Relaxed structures: AlCdInO4

In AlCdInO4 at 7.5 GPa, every Al atom was replaced by Ga or Y. Each began in the structure of AlCdInO4, and the atoms and the lattice relaxed at 7.5 GPa within its symmetry.

AlCdInO4 (R3m), at 7.5 GPa, relaxed in r2SCAN:
{"group": "R3m", "cell": {"a": 3.263, "c": 26.721}, "sites": [["Al", "3a", 0, 0, 0.2158], ["Cd", "3a", 0, 0, 0.7776], ["In", "3a", 0, 0, 0.9904], ["O", "3a", 0, 0, 0.1478], ["O", "3a", 0, 0, 0.2857], ["O", "3a", 0, 0, 0.6982], ["O", "3a", 0, 0, 0.8844]]}

AlCdInO4 (R3m), at 7.5 GPa, relaxed in r2SCAN+rVV10:
{"group": "R3m", "cell": {"a": 3.252, "c": 26.695}, "sites": [["Al", "3a", 0, 0, 0.7842], ["Cd", "3a", 0, 0, 0.2226], ["In", "3a", 0, 0, 0.0095], ["O", "3a", 0, 0, 0.1156], ["O", "3a", 0, 0, 0.3017], ["O", "3a", 0, 0, 0.7143], ["O", "3a", 0, 0, 0.8522]]}

GaCdInO4 (R3m), at 7.5 GPa, relaxed in r2SCAN:
{"group": "R3m", "cell": {"a": 3.321, "c": 26.828}, "sites": [["Cd", "3a", 0, 0, 0.7772], ["Ga", "3a", 0, 0, 0.2157], ["In", "3a", 0, 0, 0.9914], ["O", "3a", 0, 0, 0.145], ["O", "3a", 0, 0, 0.2881], ["O", "3a", 0, 0, 0.698], ["O", "3a", 0, 0, 0.8845]]}

GaCdInO4 (R3m), at 7.5 GPa, relaxed in r2SCAN+rVV10:
{"group": "R3m", "cell": {"a": 3.311, "c": 26.788}, "sites": [["Cd", "3a", 0, 0, 0.777], ["Ga", "3a", 0, 0, 0.2157], ["In", "3a", 0, 0, 0.9915], ["O", "3a", 0, 0, 0.145], ["O", "3a", 0, 0, 0.2881], ["O", "3a", 0, 0, 0.698], ["O", "3a", 0, 0, 0.8846]]}

YCdInO4 (R3m), at 7.5 GPa, relaxed in r2SCAN:
{"group": "R3m", "cell": {"a": 3.559, "c": 27.498}, "sites": [["Cd", "3a", 0, 0, 0.775], ["In", "3a", 0, 0, 0.9971], ["O", "3a", 0, 0, 0.1343], ["O", "3a", 0, 0, 0.2967], ["O", "3a", 0, 0, 0.6972], ["O", "3a", 0, 0, 0.8842], ["Y", "3a", 0, 0, 0.2155]]}

YCdInO4 (R3m), at 7.5 GPa, relaxed in PBEsol:
{"group": "R3m", "cell": {"a": 3.548, "c": 27.376}, "sites": [["Cd", "3a", 0, 0, 0.2251], ["In", "3a", 0, 0, 0.0031], ["O", "3a", 0, 0, 0.1152], ["O", "3a", 0, 0, 0.3028], ["O", "3a", 0, 0, 0.7034], ["O", "3a", 0, 0, 0.8657], ["Y", "3a", 0, 0, 0.7847]]}

YCdInO4 (R3m), at 7.5 GPa, relaxed in r2SCAN+rVV10:
{"group": "R3m", "cell": {"a": 3.552, "c": 27.378}, "sites": [["Cd", "3a", 0, 0, 0.775], ["In", "3a", 0, 0, 0.997], ["O", "3a", 0, 0, 0.1342], ["O", "3a", 0, 0, 0.2968], ["O", "3a", 0, 0, 0.6971], ["O", "3a", 0, 0, 0.8845], ["Y", "3a", 0, 0, 0.2154]]}
